Relaxed structures: TaB

Films of TaB with (001) faces were cut to different thicknesses. Each has the bulk's composition, and bare surfaces. The in-plane lattice was held at the bulk's, and all atoms relaxed.

The (001) surface of TaB (Cmcm), 4.7 Å film, relaxed in PBEsol (VASP):
6
Lattice="3.2656 0 0 -1.6328 4.3268 0 0 0 16.1481" pbc="T T F"
Ta 0 1.201 6.574
B 0 3.864 6.588
B 1.633 0.56 8.074
Ta 1.633 3.031 8.074
Ta 0 1.201 9.574
B 0 3.864 9.56

The (001) surface of TaB (Cmcm), 6.3 Å film, relaxed in PBEsol (VASP):
8
Lattice="3.2656 0 0 -1.6328 4.3268 0 0 0 17.7221" pbc="T T F"
Ta 0 1.208 6.572
B 0 3.919 6.591
Ta 1.633 3.067 8.022
B 1.633 0.555 8.104
B 0 3.772 9.618
Ta 0 1.259 9.7
B 1.633 0.408 11.131
Ta 1.633 3.119 11.15

The (001) surface of TaB (Cmcm), 7.9 Å film, relaxed in PBEsol (VASP):
10
Lattice="3.2656 0 0 -1.6328 4.3268 0 0 0 19.2961" pbc="T T F"
Ta 0 1.2 6.58
B 0 3.884 6.599
Ta 1.633 3.049 8.031
B 1.633 0.539 8.095
Ta 0 1.235 9.648
B 0 3.795 9.648
B 1.633 0.539 11.201
Ta 1.633 3.049 11.266
Ta 0 1.2 12.716
B 0 3.884 12.697

The (001) surface of TaB (Cmcm), 9.4 Å film, relaxed in PBEsol (VASP):
12
Lattice="3.2656 0 0 -1.6328 4.3268 0 0 0 20.8701" pbc="T T F"
Ta 0 1.204 6.581
B 0 3.9 6.604
Ta 1.633 3.053 8.022
B 1.633 0.543 8.111
B 0 3.811 9.643
Ta 0 1.248 9.653
B 1.633 0.516 11.227
Ta 1.633 3.078 11.217
Ta 0 1.273 12.849
B 0 3.783 12.759
B 1.633 0.427 14.266
Ta 1.633 3.123 14.289
